Relaxed structures: Hf2Se3

Films of Hf2Se3 with (010) faces were cut to different thicknesses. Each has the bulk's composition, and bare surfaces. The in-plane lattice was held at the bulk's, and all atoms relaxed.

Hf2Se3 (C2/c), relaxed in PBEsol:
{"group": "C2/c", "cell": {"a": 6.456, "b": 11.133, "c": 6.363, "beta": 109.53}, "sites": [["Hf", "4e", 0, 0.0805, 0.25], ["Hf", "4e", 0, 0.2445, 0.75], ["Se", "4d", 0.25, 0.25, 0.5], ["Se", "8f", 0.2285, 0.4226, 0.0012]]}

The (010) surface of Hf2Se3 (C2/c), 5.6 Å film, relaxed in r2SCAN:
10
Lattice="6.4635 0.0065 0 -2.187 6.1375 0 0 0 16.8433" pbc="T T F"
Se 2.719 1.513 6.422
Se 4.79 4.634 6.422
Hf 4.848 0.005 6.871
Hf 1.616 0.002 8.423
Se -0.547 1.534 8.422
Hf 3.754 3.074 8.42
Se 1.592 4.606 8.422
Hf 0.522 3.07 9.973
Se 2.651 1.562 10.421
Se -1.607 4.579 10.421

The (010) surface of Hf2Se3 (C2/c), 5.6 Å film, relaxed in PBEsol:
10
Lattice="6.3624 0.0005 0 -2.1584 6.0842 0 0 0 16.8433" pbc="T T F"
Se 2.659 1.508 6.419
Se 4.727 4.577 6.419
Hf 4.772 0 6.857
Hf 1.591 0 8.426
Se -0.54 1.521 8.422
Hf 3.693 3.042 8.417
Se 1.562 4.563 8.422
Hf 0.511 3.042 9.986
Se 2.625 1.535 10.424
Se -1.602 4.55 10.424

The (010) surface of Hf2Se3 (C2/c), 11.1 Å film, relaxed in r2SCAN:
20
Lattice="6.4635 0.0065 0 -2.187 6.1375 0 0 0 22.4098" pbc="T T F"
Se 2.805 1.466 6.322
Se 4.703 4.681 6.322
Hf 4.848 0.005 7.03
Hf 1.616 0.002 8.258
Hf 3.754 3.074 8.324
Se -0.445 1.692 8.403
Se 1.489 4.449 8.403
Se 2.737 1.419 10.251
Se 4.771 4.728 10.251
Hf 0.522 3.07 10.449
Hf 3.754 3.074 11.961
Se -0.495 1.415 12.159
Se 1.54 4.725 12.159
Se 2.787 1.695 14.007
Se 4.721 4.452 14.007
Hf 0.522 3.07 14.086
Hf 4.848 0.005 14.152
Hf 1.616 0.002 15.38
Se -0.427 1.463 16.088
Se 1.472 4.678 16.088

The (010) surface of Hf2Se3 (C2/c), 11.1 Å film, relaxed in PBEsol:
20
Lattice="6.3624 0.0005 0 -2.1584 6.0842 0 0 0 22.4098" pbc="T T F"
Se 2.751 1.474 6.353
Se 4.634 4.611 6.353
Hf 4.772 0 7.054
Hf 1.591 0 8.277
Se -0.431 1.685 8.427
Hf 3.693 3.042 8.381
Se 1.453 4.399 8.427
Se 2.7 1.361 10.279
Se 4.685 4.724 10.279
Hf 0.511 3.042 10.47
Hf 3.693 3.042 11.939
Se -0.481 1.361 12.131
Se 1.504 4.723 12.131
Se 2.751 1.685 13.982
Hf 0.511 3.042 14.029
Se 4.635 4.399 13.982
Hf 4.772 0 14.133
Hf 1.591 0 15.356
Se -0.43 1.474 16.057
Se 1.453 4.611 16.057

The (010) surface of Hf2Se3 (C2/c), 16.7 Å film, relaxed in r2SCAN:
30
Lattice="6.4635 0.0065 0 -2.187 6.1375 0 0 0 27.9763" pbc="T T F"
Se 2.789 1.461 6.312
Se 4.719 4.686 6.312
Hf 4.848 0.005 6.99
Hf 1.616 0.002 8.266
Hf 3.754 3.074 8.282
Se -0.445 1.692 8.353
Se 1.49 4.448 8.353
Se 2.753 1.451 10.246
Se 4.756 4.696 10.246
Hf 0.522 3.07 10.381
Se 5.943 1.416 12.072
Hf 3.754 3.074 12.062
Se 1.565 4.731 12.072
Hf 0.522 3.07 13.916
Se 2.685 1.538 13.988
Se -1.64 4.603 13.988
Hf 4.848 0.005 14.061
Hf 1.616 0.002 15.914
Se -0.573 1.659 15.904
Se 1.618 4.481 15.904
Hf 4.848 0.005 17.595
Se 2.617 1.624 17.73
Se -1.573 4.517 17.73
Se 5.815 1.383 19.623
Se 1.693 4.764 19.623
Hf 1.616 0.002 19.695
Hf 3.754 3.074 19.71
Hf 0.522 3.07 20.986
Se 2.581 1.614 21.664
Se -1.536 4.527 21.664

The (010) surface of Hf2Se3 (C2/c), 16.7 Å film, relaxed in PBEsol:
30
Lattice="6.3624 0.0005 0 -2.1584 6.0842 0 0 0 27.9763" pbc="T T F"
Se 2.737 1.47 6.382
Se 4.648 4.615 6.382
Hf 4.772 0 7.051
Hf 1.591 0 8.322
Se -0.43 1.687 8.41
Hf 3.693 3.042 8.384
Se 1.453 4.397 8.41
Se 2.712 1.392 10.31
Se 4.673 4.693 10.31
Hf 0.511 3.042 10.438
Se 5.854 1.351 12.077
Hf 3.693 3.042 12.068
Se 1.531 4.734 12.077
Hf 0.511 3.042 13.886
Se 2.642 1.521 13.988
Se -1.619 4.563 13.988
Hf 4.772 0 14.091
Hf 1.591 0 15.908
Se -0.571 1.691 15.899
Se 1.594 4.393 15.899
Hf 4.772 0 17.539
Se 2.571 1.651 17.666
Se -1.548 4.434 17.666
Hf 1.591 0 19.593
Se 5.713 1.355 19.567
Se 1.672 4.729 19.567
Hf 3.693 3.042 19.655
Hf 0.511 3.042 20.926
Se 2.546 1.573 21.595
Se -1.523 4.511 21.595

The (010) surface of Hf2Se3 (C2/c), 22.3 Å film, relaxed in r2SCAN:
40
Lattice="6.4635 0.0065 0 -2.187 6.1375 0 0 0 33.5428" pbc="T T F"
Se 2.783 1.464 6.278
Se 4.725 4.683 6.278
Hf 4.848 0.005 6.956
Hf 1.616 0.002 8.23
Hf 3.754 3.074 8.236
Se -0.447 1.688 8.325
Se 1.492 4.453 8.325
Se 2.758 1.455 10.208
Se 4.75 4.692 10.208
Hf 0.522 3.07 10.342
Se 5.955 1.423 12.049
Hf 3.754 3.074 12.039
Se 1.554 4.724 12.049
Se 2.687 1.542 13.945
Hf 0.522 3.07 13.911
Se 4.821 4.605 13.945
Hf 4.848 0.005 14.005
Hf 1.616 0.002 15.833
Se 5.87 1.627 15.889
Se 1.639 4.52 15.889
Hf 4.848 0.005 17.709
Se 2.638 1.624 17.654
Se -1.593 4.517 17.654
Hf 1.616 0.002 19.538
Se -0.545 1.539 19.598
Hf 3.754 3.074 19.632
Se 1.59 4.602 19.598
Se 2.723 1.42 21.494
Hf 0.522 3.07 21.504
Se -1.678 4.721 21.494
Hf 3.754 3.074 23.201
Se -0.473 1.452 23.335
Se 1.518 4.689 23.335
Se 2.784 1.691 25.218
Se 4.724 4.456 25.218
Hf 4.848 0.005 25.312
Hf 0.522 3.07 25.307
Hf 1.616 0.002 26.587
Se -0.449 1.461 27.265
Se 1.493 4.68 27.265

The (010) surface of Hf2Se3 (C2/c), 22.3 Å film, relaxed in PBEsol:
40
Lattice="6.3624 0.0005 0 -2.1584 6.0842 0 0 0 33.5428" pbc="T T F"
Se 2.734 1.471 6.379
Se 4.651 4.614 6.379
Hf 4.772 0 7.048
Hf 1.591 0 8.322
Se -0.432 1.684 8.412
Hf 3.693 3.042 8.38
Se 1.455 4.401 8.412
Se 2.716 1.389 10.309
Se 4.669 4.696 10.309
Hf 0.511 3.042 10.432
Se 5.863 1.359 12.089
Hf 3.693 3.042 12.062
Se 1.523 4.726 12.089
Hf 0.511 3.042 13.915
Se 2.644 1.526 13.979
Se 4.741 4.559 13.979
Hf 4.772 0 14.079
Hf 1.591 0 15.872
Se -0.586 1.657 15.919
Se 1.609 4.427 15.919
Se 2.595 1.657 17.624
Se 4.79 4.428 17.624
Hf 4.772 0 17.671
Hf 1.591 0 19.464
Se -0.537 1.526 19.564
Hf 3.693 3.042 19.628
Se 1.56 4.558 19.564
Se 2.681 1.358 21.454
Hf 0.511 3.042 21.481
Se -1.659 4.726 21.454
Hf 3.693 3.042 23.111
Se -0.465 1.389 23.234
Se 1.488 4.695 23.234
Se 2.749 1.684 25.13
Se 4.637 4.401 25.13
Hf 4.772 0 25.221
Hf 0.511 3.042 25.163
Hf 1.591 0 26.495
Se -0.447 1.471 27.164
Se 1.47 4.614 27.164
